Relaxed structures: InAl2P3

In InAl2P3, one In atom in 4 was replaced by Mg or Cd. All runs used one cell of 24 atoms, in which the atoms and the lattice relaxed.

Mg substituting for In in InAl2P3 (P3m1), 1 in 4, relaxed in PBEsol (GPAW):
{"group": "P3m1", "cell": {"a": 7.859, "c": 9.811}, "sites": [["Al", "1b", "1/3", "2/3", 0.3285], ["Al", "1c", "2/3", "1/3", 0.0043], ["Al", "3d", 0.1658, 0.3316, 0.0072], ["Al", "3d", 0.3343, 0.1671, 0.3261], ["In", "3d", 0.5026, 0.0052, 0.6687], ["Mg", "1a", 0, 0, 0.6823], ["P", "1a", 0, 0, 0.9344], ["P", "1b", "1/3", "2/3", 0.5693], ["P", "1c", "2/3", "1/3", 0.2462], ["P", "3d", 0.0006, 0.5003, 0.9277], ["P", "3d", 0.1675, 0.3351, 0.2495], ["P", "3d", 0.3239, 0.162, 0.5657]]}

Cd substituting for In in InAl2P3 (P3m1), 1 in 4, relaxed in PBEsol (GPAW):
{"group": "P3m1", "cell": {"a": 7.874, "c": 9.793}, "sites": [["Al", "1b", "1/3", "2/3", 0.328], ["Al", "1c", "2/3", "1/3", 0.0044], ["Al", "3d", 0.1659, 0.3318, 0.0068], ["Al", "3d", 0.3341, 0.167, 0.326], ["Cd", "1a", 0, 0, 0.6794], ["In", "3d", 0.5014, 0.0028, 0.6693], ["P", "1a", 0, 0, 0.9332], ["P", "1b", "1/3", "2/3", 0.569], ["P", "1c", "2/3", "1/3", 0.2467], ["P", "3d", 0.0005, 0.5002, 0.9284], ["P", "3d", 0.1673, 0.3347, 0.2497], ["P", "3d", 0.3286, 0.1643, 0.5662]]}
